Relaxed structures: Co4NiVS8

In Co4NiVS8, every Ni atom was replaced by Mn, Fe or Rh. Each began in the structure of Co4NiVS8, and the atoms and the lattice relaxed within its symmetry.

Co4NiVS8 (R3m), spin-polarized, relaxed in PBEsol:
{"group": "R3m", "cell": {"a": 6.696, "c": 15.344}, "sites": [["Co", "3a", 0, 0, 0.2452], ["Co", "9b", 0.1698, 0.3396, 0.4555], ["Ni", "3a", 0, 0, 0.0006], ["S", "3a", 0, 0, 0.3818], ["S", "3a", 0, 0, 0.8648], ["S", "9b", 0.1676, 0.3351, 0.7179], ["S", "9b", 0.1804, 0.3609, 0.2085], ["V", "3a", 0, 0, 0.6539]]}
